Tetragonal Ta3Mo5 from first principles

The starting structure is a calculated one from the Alexandria database (agm003261889).

How was it computed?
r2SCAN: meta-GGA DFT (our DFT code), gave the structure
PBEsol: plane-wave DFT (our DFT code), relaxed for itself
PET-OMAD-S: machine-learned potential, relaxed for itself

Computing times, on virtual CPUs of a shared AMD EPYC server
Method | k-points | One run
r2SCAN (our DFT code) | 9×9×9 | 98 s on 1 CPU
r2SCAN (VASP) | 9×9×9 | not given
PBEsol (our DFT code) | 9×9×9 | 57 s on 1 CPU
r2SCAN+SOC (our DFT code) | 9×9×9 | 1.8 min on 2 CPUs
HSE06 (our DFT code) | 9×9×9 | 65 s on 16 CPUs
PET-OMAD-S | n/a | under 1 s on 1 CPU
One run is the wall time to compute the 8-atom cell from scratch, at fixed geometry with those k-points, plus any analysis of its bands, orbitals and charges, which differs between methods.

The density of states is a broadened average over interpolated bands, and can be 20% or more from the value at the Fermi level itself.

Where are the atoms?
The crystal is tetragonal (I4mm). Its primitive cell in JSON:
{"lattice_angstrom": [[0.0, 4.52, 0.0], [-4.52, 0.0, 0.0], [-2.26, -2.26, 6.4279]], "species": ["Mo", "Mo", "Mo", "Mo", "Mo", "Ta", "Ta", "Ta"], "fractional": [[0.2565, 0.7435, 0.513], [0.5026, 0.4974, 0.0053], [0.7585, 0.2415, 0.517], [0.8775, 0.6225, 0.7549], [0.3775, 0.1225, 0.7549], [0.9997, 0.0003, 0.9994], [0.631, 0.869, 0.262], [0.131, 0.369, 0.262]]}

What is known of its stability?
At 0 K, PBEsol finds no imaginary vibration at the zone centre.

What does the calculation predict?
Property | Method and value
Formation energy (eV/atom) | r2SCAN gives −0.136, PBEsol gives −0.130, PET-OMAD-S gives −0.108
Volume per atom (Å³) | r2SCAN gives 16.42, PBEsol gives 16.09, PET-OMAD-S gives 16.10
Bulk modulus (GPa) | PBEsol gives 254, PET-OMAD-S gives 228
Density of states at E_F (states/eV per atom) | r2SCAN gives 0.47, PBEsol gives 0.49

It has no band gap in r2SCAN, and the states at the Fermi level are mainly Mo d and Ta d. It has none in HSE06 either.